Computed properties of SrMg2PtGa (I4mm)

This crystal was derived from SrMg2AuGa (I4mm) by replacing Au by Pt.

Method
The geometry is from r2SCAN (our DFT code, 500 eV cutoff) under symmetry constraints. Values from PBEsol (our DFT code) follow a separate relaxation.

Computing times, on virtual CPUs of a shared AMD EPYC server
Method | k-points | One run
r2SCAN (our DFT code) | 9×9×9 | 60 s on 1 CPU
PBEsol (our DFT code) | 9×9×9 | 40 s on 1 CPU
MS2 (GPAW) | 9×9×9 | not given
HSE06 (our DFT code) | 7×7×7 | 48 s on 4 CPUs
M06-SX (VASP) | 8×8×8 | not given
One run is the wall time to compute the 5-atom cell from scratch, at fixed geometry with those k-points, plus any analysis of its bands, orbitals and charges, which differs between methods. M06-SX (VASP) takes its exact exchange from every second k-point along each axis.

The plasma energy is the unscreened one, from the bands' slopes on the Fermi surface, which was sampled on a fine grid of its own, and not on the k-mesh. It is not the plasmon's energy, which is shifted by transitions between bands. Among metals that have been measured, Drude fits to optical data mostly come within 10% of such values for simple and noble metals. They are up to about 40% lower for transition metals and their compounds, and lower still for strongly correlated ones. The mean over directions is a root mean square. Spin-orbit coupling can matter with Pt: in tests on metals with 5d elements, it lowered the plasma energy by 5% typically and 17% at most. The resistivity is only the part that phonons cause in a perfect, ordered crystal, by the Boltzmann equation with harmonic phonons and no thermal expansion. In tests, half of 74 compounds measured 1.1 to 2 times r2SCAN's value, or 1.2 to 2.1 times PBEsol's, in part from their defects. A quarter measured more, carbides often several times as much, and a few about a third less than was computed. Spin-orbit coupling is left out, and can matter with Pt: in tests with Ta, W, Re, Ir and Pt, leaving it out put the resistivity 4 to 36% low. The mean over directions is the inverse of the mean conductivity, and is near a polycrystal's value.

Properties
Property | r2SCAN | PBEsol
Formation energy (eV/atom) | −0.614 | −0.543
Volume per atom (Å³) | 22.96 | 22.54
Resistivity from phonons at 300 K (mean over directions), in μΩ cm | 15.2 | 15.0
Drude plasma energy (mean over directions), in eV | 5.46 | 5.43

It has no band gap in r2SCAN. It has none in HSE06 or M06-SX either.

Stability
At 0 K, r2SCAN finds no imaginary vibration in a supercell of 135 atoms.

Structure
The crystal is tetragonal (I4mm). Its primitive cell in JSON:
{"lattice_angstrom": [[0.0, -4.4118, 0.0], [-4.4118, 0.0, 0.0], [2.2059, -2.2059, -5.8977]], "species": ["Mg", "Mg", "Ga", "Sr", "Pt"], "fractional": [[0.7433, 0.7567, 0.5134], [0.2433, 0.2567, 0.5134], [0.3993, 0.6007, 0.2014], [0.0035, 0.9965, 0.993], [0.6107, 0.3893, 0.7786]]}